Tetragonal SrBa3S4 from first principles

SrBa3S4 was modelled from SrCa3S4 (P4/mmm) by replacing Ca by Ba.

Structure relaxed by r2SCAN in the program VASP. Also run on that structure: the hybrid HSE06 (VASP).

Computing times, on virtual CPUs of a shared AMD EPYC server
Method | k-points | One run
r2SCAN (VASP) | 6×6×2 | 4.1 min on 1 CPU
revTPSS (VASP) | 6×6×2 | 8.5 min on 1 CPU
LMBJ (VASP) | 6×6×2 | 8.4 min on 1 CPU
r2SCANh (VASP) | 3×3×1 | 3.6 min on 1 CPU
HSE06 (VASP) | 3×3×1 | 3 min on 1 CPU
One run is the wall time to compute the 8-atom cell from scratch, at fixed geometry with those k-points, plus any analysis of its bands, orbitals and charges, which differs between methods.

The formation energy's elemental references include the S8 molecule. For the thermal conductivity, force constants were fitted to randomly displaced supercells, with k-meshes of their own, for the phonons' Boltzmann equation with three-phonon, four-phonon and isotope scattering. The crystal is perfect, ordered and at its 0 K volume, and conduction and scattering by electrons are left out. With r2SCAN or PBEsol, half of about 90 measured crystals came within a fifth and nine in ten within a factor of 2, not counting the softest and most anharmonic, for which no value is given. Where no program gave Born charges under r2SCAN, PBEsol's were used, which in eleven tests changed a value by up to 4%. A random alloy can conduct several times less than an ordered one, and tens of times less if its masses differ widely. A learned potential lacks long-range dipole forces, and is typically 10 to 25% from DFT.

Property | Method and value
Band gap (eV) | r2SCAN gives 2.59, HSE06 gives 3.17
Formation energy (eV/atom) | r2SCAN gives −2.423
Volume per atom (Å³) | r2SCAN gives 31.84
Mean lattice thermal conductivity at 300 K (W/(m K)) | r2SCAN gives 4.68

In r2SCAN the gap is direct; the valence edge is mainly S p; the conduction edge is mainly Ba d.

At 0 K, r2SCAN finds no imaginary vibration at the zone centre.

The crystal is tetragonal (P4/mmm). Its primitive cell in JSON:
{"lattice_angstrom": [[4.4854, 0.0, 0.0], [0.0, 4.4854, 0.0], [0.0, 0.0, 12.6625]], "species": ["S", "S", "S", "S", "Ba", "Ba", "Ba", "Sr"], "fractional": [[0.5, 0.5, 0.0], [0.5, 0.5, 0.5], [0.0, 0.0, 0.2425], [0.0, 0.0, 0.7575], [0.0, 0.0, 0.5], [0.5, 0.5, 0.2459], [0.5, 0.5, 0.7541], [0.0, 0.0, 0.0]]}